Hexagonal NbMo3Se8 from first principles

NbMo3Se8 was modelled from WMo3Te8 (P-6m2; itself made from MoTe2 by substitution) by replacing Te by Se, then replacing W by Nb.

Method
We optimised the atoms and lattice with plane-wave rev-vdW-DF2 in VASP, keeping the symmetry.

Computing times, on virtual CPUs of a shared server
Method | k-points | One run
rev-vdW-DF2 (VASP) | 10×10×1 | 4.3 min on 8 CPUs
One run is the wall time to compute the 12-atom cell from scratch, at fixed geometry with those k-points, plus any analysis of its bands, orbitals and charges, which differs between methods.

The density of states is a broadened average over interpolated bands, and can be 20% or more from the value at the Fermi level itself.

Properties
Method | Formation energy (eV/atom) | Volume per atom (Å³) | Density of states within 0.4 eV of E_F (states/eV per atom)
rev-vdW-DF2 | −0.721 | 20.83 | 0.22

It has no band gap in rev-vdW-DF2, and the states at the Fermi level are mainly Nb d and Se p.

Structure
{"space_group": "P-6m2 (No. 187)", "abc_angstrom": [3.339, 3.339, 25.884], "angles": [90, 90, 120], "sites": [["Mo", "2i", 0.6667, 0.3333, 0.2504], ["Mo", "1d", 0.3333, 0.6667, 0.5], ["Se", "2i", 0.6667, 0.3333, 0.4357], ["Se", "2h", 0.3333, 0.6667, 0.1861], ["Se", "2h", 0.3333, 0.6667, 0.3147], ["Se", "2i", 0.6667, 0.3333, 0.0666], ["Nb", "1c", 0.3333, 0.6667, 0]]}